Relaxed structures: InGa3TeSe3

A uniaxial stress strained InGa3TeSe3 along [11-20]. Positive strain is tensile. Indices refer to the conventional cell of the ordered crystal (P3m1). The atoms and the rest of the lattice relaxed, so that the only stress is the imposed one.

InGa3TeSe3 (P3m1), +1% uniaxial strain along [11-20], relaxed in PBE+D3(BJ):
{"group": "Cm", "cell": {"a": 6.735, "b": 3.939, "c": 16.361, "beta": 90.01}, "sites": [["Ga", "2a", 0.1663, 0.5, 0.1699], ["Ga", "2a", 0.1664, 0.5, 0.3198], ["Ga", "2a", 0.3341, 0, 0.8426], ["In", "2a", 0.3324, 0, 0.6829], ["Se", "2a", 0.1685, 0.5, 0.911], ["Se", "2a", 0.3318, 0, 0.1023], ["Se", "2a", 0.332, 0, 0.3878], ["Te", "2a", 0.1684, 0.5, 0.5837]]}

InGa3TeSe3 (P3m1), +2% uniaxial strain along [11-20], relaxed in PBE+D3(BJ):
{"group": "Cm", "cell": {"a": 6.718, "b": 3.978, "c": 16.324, "beta": 90.04}, "sites": [["Ga", "2a", 0.1647, 0.5, 0.1697], ["Ga", "2a", 0.165, 0.5, 0.32], ["Ga", "2a", 0.336, 0, 0.8429], ["In", "2a", 0.333, 0, 0.6827], ["Se", "2a", 0.1715, 0.5, 0.911], ["Se", "2a", 0.3291, 0, 0.1023], ["Se", "2a", 0.3296, 0, 0.3877], ["Te", "2a", 0.171, 0.5, 0.5837]]}

InGa3TeSe3 (P3m1), +3% uniaxial strain along [11-20], relaxed in PBE+D3(BJ):
{"group": "Cm", "cell": {"a": 6.702, "b": 4.017, "c": 16.285, "beta": 90.05}, "sites": [["Ga", "2a", 0.1637, 0.5, 0.1695], ["Ga", "2a", 0.1642, 0.5, 0.3202], ["Ga", "2a", 0.3374, 0, 0.8431], ["In", "2a", 0.333, 0, 0.6825], ["Se", "2a", 0.1739, 0.5, 0.911], ["Se", "2a", 0.327, 0, 0.1024], ["Se", "2a", 0.3277, 0, 0.3876], ["Te", "2a", 0.173, 0.5, 0.5838]]}

InGa3TeSe3 (P3m1), +3% uniaxial strain along [11-20], other dimensions held, relaxed in PBE+D3(BJ):
{"group": "Cm", "cell": {"a": 6.756, "b": 4.017, "c": 16.394, "beta": 90.0}, "sites": [["Ga", "2a", 0.1652, 0.5, 0.1699], ["Ga", "2a", 0.1653, 0.5, 0.3199], ["Ga", "2a", 0.3359, 0, 0.8426], ["In", "2a", 0.3322, 0, 0.6827], ["Se", "2a", 0.1715, 0.5, 0.9098], ["Se", "2a", 0.3294, 0, 0.1035], ["Se", "2a", 0.3295, 0, 0.3866], ["Te", "2a", 0.1711, 0.5, 0.5851]]}
